Relaxed structures: PdNiAg2

Films of PdNiAg2 with (110) faces were cut to different thicknesses. Each has the bulk's composition, and bare surfaces. Indices refer to the conventional cell of the ordered crystal (Pmmm). On the tetragonal axes of the simpler crystal in which Ni and Pd aren't told apart, (110) is of the type {101}. The in-plane lattice was held at the bulk's, and all atoms relaxed.

The (110) surface of PdNiAg2 (Pmmm), 4.6 Å film, spin-polarized, relaxed in PBE (VASP):
8
Lattice="5.5923 0 0 0 4.8331 0 0 0 15.2853" pbc="T T F"
Ag 1.373 0.72 6.412
Ag 4.22 0.72 6.412
Pd 2.796 3.149 6.54
Ni 0 3.087 6.703
Ni 0 1.665 8.583
Pd 2.796 1.603 8.746
Ag 1.373 4.031 8.873
Ag 4.22 4.031 8.873

The (110) surface of PdNiAg2 (Pmmm), 6.9 Å film, spin-polarized, relaxed in PBE (VASP):
12
Lattice="5.5923 0 0 0 4.8331 0 0 0 17.5707" pbc="T T F"
Ag 1.37 0.661 6.435
Ag 4.222 0.661 6.435
Pd 2.796 3.066 6.486
Ni 0 2.966 6.732
Ni 0 1.557 8.785
Pd 2.796 1.557 8.785
Ag 1.382 3.973 8.785
Ag 4.211 3.973 8.785
Ni 0 0.147 10.839
Pd 2.796 0.047 11.085
Ag 1.37 2.453 11.136
Ag 4.222 2.453 11.136

The (110) surface of PdNiAg2 (Pmmm), 9.1 Å film, spin-polarized, relaxed in PBE (VASP):
16
Lattice="5.5923 0 0 0 4.8331 0 0 0 19.856" pbc="T T F"
Ag 1.366 0.699 6.428
Ag 4.226 0.699 6.428
Pd 2.796 3.118 6.501
Ni 0 3.019 6.734
Ni 0 1.582 8.725
Pd 2.796 1.56 8.747
Ag 1.364 4.01 8.815
Ag 4.228 4.01 8.815
Ag 1.364 2.298 11.041
Ag 4.228 2.298 11.041
Ni 0 4.726 11.131
Pd 2.796 4.748 11.109
Ni 0 3.289 13.122
Ag 1.366 0.776 13.428
Ag 4.226 0.776 13.428
Pd 2.796 3.19 13.355
